Relaxed structures: LuSe

The outermost plane of Lu on both faces of a (110) film of LuSe was replaced by Sc, Sn or Pb. The film has 10 atoms in its cell. They relaxed, at the in-plane lattice that an earlier step gave it.

A (110) film of LuSe, about 10 Å thick, relaxed in PBEsol (VASP):
10
Lattice="3.924 0 0 0 5.5493 0 0 0 20.8464" pbc="T T F"
Se 1.962 0 6.374
Lu 1.962 2.775 6.671
Lu 0 0 8.355
Se 0 2.775 8.489
Se 1.962 0 10.423
Lu 1.962 2.775 10.423
Se 0 2.775 12.357
Lu 0 0 12.491
Lu 1.962 2.775 14.175
Se 1.962 0 14.472

A (110) film of LuSe, about 10 Å thick, with Sc for the outermost Lu, relaxed in PBEsol (VASP):
10
Lattice="3.924 0 0 0 5.5493 0 0 0 21.0782" pbc="T T F"
Se 1.962 0 6.519
Sc 1.962 2.775 6.975
Lu 0 0 8.439
Se 0 2.775 8.622
Se 1.962 0 10.539
Lu 1.962 2.775 10.539
Se 0 2.775 12.456
Lu 0 0 12.64
Sc 1.962 2.775 14.103
Se 1.962 0 14.559

A (110) film of LuSe, about 10 Å thick, with Sn for the outermost Lu, relaxed in PBEsol (VASP):
10
Lattice="3.924 0 0 0 5.5493 0 0 0 21.0782" pbc="T T F"
Sn 1.962 2.775 5.761
Se 1.962 0 6.597
Lu 0 0 8.483
Se 0 2.775 8.543
Se 1.962 0 10.539
Lu 1.962 2.775 10.539
Se 0 2.775 12.535
Lu 0 0 12.595
Se 1.962 0 14.481
Sn 1.962 2.775 15.317

A (110) film of LuSe, about 10 Å thick, with Pb for the outermost Lu, relaxed in PBEsol (VASP):
10
Lattice="3.924 0 0 0 5.5493 0 0 0 21.0782" pbc="T T F"
Pb 1.962 2.775 5.601
Se 1.962 0 6.595
Lu 0 0 8.469
Se 0 2.775 8.554
Se 1.962 0 10.539
Lu 1.962 2.775 10.539
Se 0 2.775 12.524
Lu 0 0 12.61
Se 1.962 0 14.483
Pb 1.962 2.775 15.478
